Relaxed structures: SnSi4C5

Biaxial strain was applied to SnSi4C5 in the (0001) plane. Positive strain is tensile. Indices refer to the conventional cell of the ordered crystal (R3m). The atoms and the rest of the lattice relaxed, so that the only stress is the imposed one.

SnSi4C5 (R3m), relaxed in LAK (VASP):
{"group": "R3m", "cell": {"a": 3.19, "c": 39.4}, "sites": [["C", "3a", 0, 0, 0.0031], ["C", "3a", 0, 0, 0.1307], ["C", "3a", 0, 0, 0.4], ["C", "3a", 0, 0, 0.6071], ["C", "3a", 0, 0, 0.8604], ["Si", "3a", 0, 0, 0.0511], ["Si", "3a", 0, 0, 0.1787], ["Si", "3a", 0, 0, 0.4481], ["Si", "3a", 0, 0, 0.654], ["Sn", "3a", 0, 0, 0.9168]]}

SnSi4C5 (R3m), -1.5% biaxial strain in the (0001) plane, relaxed in PBEsol (VASP):
{"group": "R3m", "cell": {"a": 3.126, "c": 39.358}, "sites": [["C", "3a", 0, 0, 0.1393], ["C", "3a", 0, 0, 0.3929], ["C", "3a", 0, 0, 0.5999], ["C", "3a", 0, 0, 0.8691], ["C", "3a", 0, 0, 0.9969], ["Si", "3a", 0, 0, 0.3461], ["Si", "3a", 0, 0, 0.5518], ["Si", "3a", 0, 0, 0.8212], ["Si", "3a", 0, 0, 0.949], ["Sn", "3a", 0, 0, 0.0838]]}

SnSi4C5 (R3m), -1.5% biaxial strain in the (0001) plane, relaxed in LAK (VASP):
{"group": "R3m", "cell": {"a": 3.142, "c": 39.515}, "sites": [["C", "3a", 0, 0, 0.1396], ["C", "3a", 0, 0, 0.3926], ["C", "3a", 0, 0, 0.5999], ["C", "3a", 0, 0, 0.8693], ["C", "3a", 0, 0, 0.9968], ["Si", "3a", 0, 0, 0.346], ["Si", "3a", 0, 0, 0.5519], ["Si", "3a", 0, 0, 0.8214], ["Si", "3a", 0, 0, 0.949], ["Sn", "3a", 0, 0, 0.0835]]}

SnSi4C5 (R3m), -1.5% biaxial strain in the (0001) plane, relaxed in LDA (CP2K):
{"group": "R3m", "cell": {"a": 3.098, "c": 38.896}, "sites": [["C", "3a", 0, 0, 0.1389], ["C", "3a", 0, 0, 0.3936], ["C", "3a", 0, 0, 0.5999], ["C", "3a", 0, 0, 0.869], ["C", "3a", 0, 0, 0.9971], ["Si", "3a", 0, 0, 0.3464], ["Si", "3a", 0, 0, 0.5517], ["Si", "3a", 0, 0, 0.8209], ["Si", "3a", 0, 0, 0.9491], ["Sn", "3a", 0, 0, 0.0834]]}

SnSi4C5 (R3m), +1.5% biaxial strain in the (0001) plane, relaxed in PBEsol (VASP):
{"group": "R3m", "cell": {"a": 3.221, "c": 39.069}, "sites": [["C", "3a", 0, 0, 0.0028], ["C", "3a", 0, 0, 0.1308], ["C", "3a", 0, 0, 0.3999], ["C", "3a", 0, 0, 0.6064], ["C", "3a", 0, 0, 0.8606], ["Si", "3a", 0, 0, 0.0511], ["Si", "3a", 0, 0, 0.1792], ["Si", "3a", 0, 0, 0.4484], ["Si", "3a", 0, 0, 0.6539], ["Sn", "3a", 0, 0, 0.9168]]}

SnSi4C5 (R3m), +1.5% biaxial strain in the (0001) plane, relaxed in LAK (VASP):
{"group": "R3m", "cell": {"a": 3.238, "c": 39.29}, "sites": [["C", "3a", 0, 0, 0.1395], ["C", "3a", 0, 0, 0.3932], ["C", "3a", 0, 0, 0.6001], ["C", "3a", 0, 0, 0.8693], ["C", "3a", 0, 0, 0.997], ["Si", "3a", 0, 0, 0.3461], ["Si", "3a", 0, 0, 0.5518], ["Si", "3a", 0, 0, 0.8211], ["Si", "3a", 0, 0, 0.9489], ["Sn", "3a", 0, 0, 0.0829]]}

SnSi4C5 (R3m), +1.5% biaxial strain in the (0001) plane, relaxed in LDA (CP2K):
{"group": "R3m", "cell": {"a": 3.192, "c": 38.646}, "sites": [["C", "3a", 0, 0, 0.1389], ["C", "3a", 0, 0, 0.3941], ["C", "3a", 0, 0, 0.6002], ["C", "3a", 0, 0, 0.8691], ["C", "3a", 0, 0, 0.9974], ["Si", "3a", 0, 0, 0.3464], ["Si", "3a", 0, 0, 0.5515], ["Si", "3a", 0, 0, 0.8206], ["Si", "3a", 0, 0, 0.949], ["Sn", "3a", 0, 0, 0.0829]]}

SnSi4C5 (R3m), +3% biaxial strain in the (0001) plane, relaxed in PBEsol (VASP):
{"group": "R3m", "cell": {"a": 3.269, "c": 38.937}, "sites": [["C", "3a", 0, 0, 0.1394], ["C", "3a", 0, 0, 0.3939], ["C", "3a", 0, 0, 0.6002], ["C", "3a", 0, 0, 0.8693], ["C", "3a", 0, 0, 0.9974], ["Si", "3a", 0, 0, 0.3461], ["Si", "3a", 0, 0, 0.5515], ["Si", "3a", 0, 0, 0.8207], ["Si", "3a", 0, 0, 0.9488], ["Sn", "3a", 0, 0, 0.0829]]}

SnSi4C5 (R3m), +3% biaxial strain in the (0001) plane, relaxed in LAK (VASP):
{"group": "R3m", "cell": {"a": 3.286, "c": 39.189}, "sites": [["C", "3a", 0, 0, 0.0028], ["C", "3a", 0, 0, 0.1307], ["C", "3a", 0, 0, 0.3998], ["C", "3a", 0, 0, 0.6065], ["C", "3a", 0, 0, 0.8605], ["Si", "3a", 0, 0, 0.0511], ["Si", "3a", 0, 0, 0.179], ["Si", "3a", 0, 0, 0.4483], ["Si", "3a", 0, 0, 0.6539], ["Sn", "3a", 0, 0, 0.9173]]}

SnSi4C5 (R3m), +3% biaxial strain in the (0001) plane, relaxed in LDA (CP2K):
{"group": "R3m", "cell": {"a": 3.239, "c": 38.533}, "sites": [["C", "3a", 0, 0, 0.1389], ["C", "3a", 0, 0, 0.3944], ["C", "3a", 0, 0, 0.6002], ["C", "3a", 0, 0, 0.8691], ["C", "3a", 0, 0, 0.9975], ["Si", "3a", 0, 0, 0.3464], ["Si", "3a", 0, 0, 0.5514], ["Si", "3a", 0, 0, 0.8204], ["Si", "3a", 0, 0, 0.9489], ["Sn", "3a", 0, 0, 0.0827]]}

SnSi4C5 (R3m), +3% biaxial strain in the (0001) plane, other dimensions held, relaxed in PBEsol (VASP):
{"group": "R3m", "cell": {"a": 3.269, "c": 39.214}, "sites": [["C", "3a", 0, 0, 0.1393], ["C", "3a", 0, 0, 0.3938], ["C", "3a", 0, 0, 0.6002], ["C", "3a", 0, 0, 0.8692], ["C", "3a", 0, 0, 0.9973], ["Si", "3a", 0, 0, 0.3461], ["Si", "3a", 0, 0, 0.5515], ["Si", "3a", 0, 0, 0.8207], ["Si", "3a", 0, 0, 0.9489], ["Sn", "3a", 0, 0, 0.0829]]}

SnSi4C5 (R3m), +3% biaxial strain in the (0001) plane, other dimensions held, relaxed in LAK (VASP):
{"group": "R3m", "cell": {"a": 3.286, "c": 39.397}, "sites": [["C", "3a", 0, 0, 0.0029], ["C", "3a", 0, 0, 0.1307], ["C", "3a", 0, 0, 0.3999], ["C", "3a", 0, 0, 0.6066], ["C", "3a", 0, 0, 0.8605], ["Si", "3a", 0, 0, 0.0511], ["Si", "3a", 0, 0, 0.1789], ["Si", "3a", 0, 0, 0.4483], ["Si", "3a", 0, 0, 0.6539], ["Sn", "3a", 0, 0, 0.9173]]}

SnSi4C5 (R3m), +3% biaxial strain in the (0001) plane, other dimensions held, relaxed in LDA (CP2K):
{"group": "R3m", "cell": {"a": 3.239, "c": 38.767}, "sites": [["C", "3a", 0, 0, 0.1389], ["C", "3a", 0, 0, 0.3943], ["C", "3a", 0, 0, 0.6002], ["C", "3a", 0, 0, 0.8691], ["C", "3a", 0, 0, 0.9975], ["Si", "3a", 0, 0, 0.3465], ["Si", "3a", 0, 0, 0.5514], ["Si", "3a", 0, 0, 0.8205], ["Si", "3a", 0, 0, 0.949], ["Sn", "3a", 0, 0, 0.0827]]}
